Relaxed structures: Ti2SiMoC4

In Ti2SiMoC4, every Mo atom was replaced by Cr or W. Each began in the structure of Ti2SiMoC4, and the atoms and the lattice relaxed within its symmetry.

Ti2SiMoC4 (P3m1), relaxed in r2SCAN:
{"group": "P3m1", "cell": {"a": 3.232, "c": 10.877}, "sites": [["C", "1a", 0, 0, 0.0137], ["C", "1a", 0, 0, 0.4996], ["C", "1b", "1/3", "2/3", 0.2409], ["C", "1c", "2/3", "1/3", 0.7525], ["Mo", "1a", 0, 0, 0.6822], ["Si", "1a", 0, 0, 0.1889], ["Ti", "1b", "1/3", "2/3", 0.4314], ["Ti", "1c", "2/3", "1/3", 0.9428]]}

Ti2SiMoC4 (P3m1), relaxed in PBEsol:
{"group": "P3m1", "cell": {"a": 3.213, "c": 10.839}, "sites": [["C", "1a", 0, 0, 0.0135], ["C", "1a", 0, 0, 0.5001], ["C", "1b", "1/3", "2/3", 0.2413], ["C", "1c", "2/3", "1/3", 0.7523], ["Mo", "1a", 0, 0, 0.6823], ["Si", "1a", 0, 0, 0.1895], ["Ti", "1b", "1/3", "2/3", 0.4311], ["Ti", "1c", "2/3", "1/3", 0.9419]]}

Ti2SiMoC4 (P3m1), relaxed in HSE06:
{"group": "P3m1", "cell": {"a": 3.219, "c": 10.825}, "sites": [["C", "1a", 0, 0, 0.0133], ["C", "1a", 0, 0, 0.4994], ["C", "1b", "1/3", "2/3", 0.2417], ["C", "1c", "2/3", "1/3", 0.752], ["Mo", "1a", 0, 0, 0.6817], ["Si", "1a", 0, 0, 0.1894], ["Ti", "1b", "1/3", "2/3", 0.4321], ["Ti", "1c", "2/3", "1/3", 0.9424]]}

Ti2SiCrC4 (P3m1), spin-polarized, relaxed in r2SCAN:
{"group": "P3m1", "cell": {"a": 3.216, "c": 10.604}, "sites": [["C", "1a", 0, 0, 0.0082], ["C", "1a", 0, 0, 0.5069], ["C", "1b", "1/3", "2/3", 0.2415], ["C", "1c", "2/3", "1/3", 0.7417], ["Cr", "1a", 0, 0, 0.6893], ["Si", "1a", 0, 0, 0.1889], ["Ti", "1b", "1/3", "2/3", 0.4384], ["Ti", "1c", "2/3", "1/3", 0.9371]]}

Ti2SiCrC4 (P3m1), spin-polarized, relaxed in PBEsol:
{"group": "P3m1", "cell": {"a": 3.195, "c": 10.508}, "sites": [["C", "1a", 0, 0, 0.0074], ["C", "1a", 0, 0, 0.5099], ["C", "1b", "1/3", "2/3", 0.2427], ["C", "1c", "2/3", "1/3", 0.7384], ["Cr", "1a", 0, 0, 0.6898], ["Si", "1a", 0, 0, 0.1895], ["Ti", "1b", "1/3", "2/3", 0.4395], ["Ti", "1c", "2/3", "1/3", 0.9348]]}

Ti2SiCrC4 (P3m1), spin-polarized, relaxed in HSE06:
{"group": "P3m1", "cell": {"a": 3.211, "c": 10.585}, "sites": [["C", "1a", 0, 0, 0.0076], ["C", "1a", 0, 0, 0.5051], ["C", "1b", "1/3", "2/3", 0.2416], ["C", "1c", "2/3", "1/3", 0.7437], ["Cr", "1a", 0, 0, 0.6892], ["Si", "1a", 0, 0, 0.1888], ["Ti", "1b", "1/3", "2/3", 0.4378], ["Ti", "1c", "2/3", "1/3", 0.9382]]}

Ti2SiWC4 (P3m1), relaxed in r2SCAN:
{"group": "P3m1", "cell": {"a": 3.233, "c": 10.888}, "sites": [["C", "1a", 0, 0, 0.0141], ["C", "1a", 0, 0, 0.4992], ["C", "1b", "1/3", "2/3", 0.241], ["C", "1c", "2/3", "1/3", 0.7524], ["Si", "1a", 0, 0, 0.1892], ["Ti", "1b", "1/3", "2/3", 0.4317], ["Ti", "1c", "2/3", "1/3", 0.9432], ["W", "1a", 0, 0, 0.6811]]}

Ti2SiWC4 (P3m1), relaxed in PBEsol:
{"group": "P3m1", "cell": {"a": 3.216, "c": 10.853}, "sites": [["C", "1a", 0, 0, 0.0139], ["C", "1a", 0, 0, 0.4992], ["C", "1b", "1/3", "2/3", 0.2414], ["C", "1c", "2/3", "1/3", 0.7526], ["Si", "1a", 0, 0, 0.1898], ["Ti", "1b", "1/3", "2/3", 0.4312], ["Ti", "1c", "2/3", "1/3", 0.9426], ["W", "1a", 0, 0, 0.6813]]}

Ti2SiWC4 (P3m1), relaxed in HSE06:
{"group": "P3m1", "cell": {"a": 3.222, "c": 10.842}, "sites": [["C", "1a", 0, 0, 0.0137], ["C", "1a", 0, 0, 0.4981], ["C", "1b", "1/3", "2/3", 0.2417], ["C", "1c", "2/3", "1/3", 0.7527], ["Si", "1a", 0, 0, 0.1897], ["Ti", "1b", "1/3", "2/3", 0.4322], ["Ti", "1c", "2/3", "1/3", 0.9431], ["W", "1a", 0, 0, 0.6807]]}

Ti2SiCrC4 (P3m1), held on the lattice of Ti2SiMoC4, spin-polarized, relaxed in r2SCAN:
{"group": "P3m1", "cell": {"a": 3.232, "c": 10.876}, "sites": [["C", "1a", 0, 0, 0.0092], ["C", "1a", 0, 0, 0.5067], ["C", "1b", "1/3", "2/3", 0.2415], ["C", "1c", "2/3", "1/3", 0.7428], ["Cr", "1a", 0, 0, 0.6882], ["Si", "1a", 0, 0, 0.1885], ["Ti", "1b", "1/3", "2/3", 0.4377], ["Ti", "1c", "2/3", "1/3", 0.9374]]}

Ti2SiCrC4 (P3m1), held on the lattice of Ti2SiMoC4, spin-polarized, relaxed in PBEsol:
{"group": "P3m1", "cell": {"a": 3.213, "c": 10.839}, "sites": [["C", "1a", 0, 0, 0.0087], ["C", "1a", 0, 0, 0.5098], ["C", "1b", "1/3", "2/3", 0.2429], ["C", "1c", "2/3", "1/3", 0.7397], ["Cr", "1a", 0, 0, 0.6881], ["Si", "1a", 0, 0, 0.1891], ["Ti", "1b", "1/3", "2/3", 0.4387], ["Ti", "1c", "2/3", "1/3", 0.9351]]}

Ti2SiCrC4 (P3m1), held on the lattice of Ti2SiMoC4, spin-polarized, relaxed in HSE06:
{"group": "P3m1", "cell": {"a": 3.219, "c": 10.823}, "sites": [["C", "1a", 0, 0, 0.0088], ["C", "1a", 0, 0, 0.5048], ["C", "1b", "1/3", "2/3", 0.2416], ["C", "1c", "2/3", "1/3", 0.745], ["Cr", "1a", 0, 0, 0.688], ["Si", "1a", 0, 0, 0.1885], ["Ti", "1b", "1/3", "2/3", 0.4368], ["Ti", "1c", "2/3", "1/3", 0.9385]]}
